Ni2CuAl2 (P3m1)

The starting structure is that of Al3Ni2 (P-3m1), with 1/3 of the Al replaced by Cu in one ordered arrangement.

We optimised the atoms and lattice with plane-wave PBEsol in VASP, keeping the symmetry. For comparison we relaxed it with the machine-learned potential MACE-MPA-0.

Computing times, on virtual CPUs of a shared server
Method | k-points | One run
PBEsol (VASP) | 10×10×7 | not given
r2SCAN (GPAW) | 10×10×7 | 2.1 min on 6 CPUs
MACE-MPA-0 | n/a | under 1 s on 1 CPU
One run is the wall time to compute the 5-atom cell from scratch, at fixed geometry with those k-points, plus any analysis of its bands, orbitals and charges, which differs between methods.

The density of states is a broadened average over interpolated bands, and can be 20% or more from the value at the Fermi level itself. The properties listed below are for a state with no moment on Ni.

Property | Method and value
Formation energy (eV/atom) | PBEsol gives −0.376, MACE-MPA-0 gives −0.372
Volume per atom (Å³) | PBEsol gives 13.00, MACE-MPA-0 gives 13.57
Bulk modulus (GPa) | MACE-MPA-0 gives 124
Density of states at E_F (states/eV per atom) | PBEsol gives 0.55

It has no band gap in PBEsol. The force field EAM disagrees on the volume per atom, giving 15.03 Å³.

At 0 K, MACE-MPA-0 finds no imaginary vibration in a supercell of 40 atoms.

The crystal is trigonal (P3m1). Its primitive cell in POSCAR format:
Ni2CuAl2
1.0
3.9438 0 0
-1.9719 3.4154 0
0 0 4.8249
Al Ni Cu
2 2 1
Direct
0 0 0.955
0.6667 0.3333 0.379
0.3333 0.6667 0.1444
0.6667 0.3333 0.8777
0.3333 0.6667 0.6439